MgHf3Pt2 (P4/mmm)

This crystal was modelled from MgSc3Ni2 (P4/mmm) by replacing Ni by Pt, then replacing Sc by Hf.

Method
The geometry is from r2SCAN (VASP, 450 eV cutoff) under symmetry constraints. Single-point runs followed with the hybrid HSE06 (VASP) and the hybrid HSE12s (VASP). Values from PBEsol (VASP) follow a separate relaxation.

Computing times, on virtual CPUs of a shared Intel Xeon server
Method | k-points | One run
r2SCAN (VASP) | 11×11×4 | not given
r2SCAN (GPAW) | 11×11×4 | 2.3 min on 8 CPUs
PBEsol (VASP) | 11×11×4 | not given
MS2 (GPAW) | 11×11×4 | 88 s on 8 CPUs
MS-PBEl (VASP) | 11×11×4 | not given
HSE06 (VASP) | 10×10×4 | not given
HSE12s (VASP) | 10×10×4 | not given
One run is the wall time to compute the 6-atom cell from scratch, at fixed geometry with those k-points, plus any analysis of its bands, orbitals and charges, which differs between methods. HSE06 (VASP) takes its exact exchange from every second k-point along each axis.

A machine-learned potential finds that this structure, once disturbed, distorts and gains at least 34 meV per atom. HSE06 tends to make a metal's bands too wide and its moments too large, so a GGA is often nearer to measurement. HSE12s tends to make a metal's bands too wide and its moments too large, so a GGA is often nearer to measurement. HSE12s is a refit of the screened hybrid HSE06, with more exact exchange of half the range. The density of states is a broadened average over interpolated bands, and can be 20% or more from the value at the Fermi level itself.

Structure
The crystal is tetragonal (P4/mmm). Its primitive cell in extended XYZ format, in Å:
6
Lattice="3.4875 0 0 0 3.4875 0 0 0 9.2306" pbc="T T T"
Mg 1.744 1.744 4.615
Hf 0 0 0
Hf 0 0 2.948
Hf 0 0 6.283
Pt 1.744 1.744 1.526
Pt 1.744 1.744 7.705

Properties
Property | Method and value
Formation energy (eV/atom) | r2SCAN gives −0.651, PBEsol gives −0.605
Volume per atom (Å³) | r2SCAN gives 18.71, PBEsol gives 18.40
Bulk modulus (GPa) | r2SCAN gives 141, PBEsol gives 140
Density of states at E_F (states/eV per atom) | r2SCAN gives 0.72, HSE06 gives 0.54, PBEsol gives 0.78, HSE12s gives 0.59
Shear modulus (GPa) | r2SCAN gives 44, PBEsol gives 43
Debye temperature from elasticity (K) | r2SCAN gives 224, PBEsol gives 221
Highest phonon at Γ (cm⁻¹) | PBEsol gives 286

It has no band gap in r2SCAN, and the states at the Fermi level are mainly Hf d and Pt d. It has none in HSE06 or HSE12s either. The machine-learned potential SevenNet-0 has no result, as it relaxes the crystal to another structure.

Stability
At 0 K, PBEsol finds no imaginary vibration at the zone centre.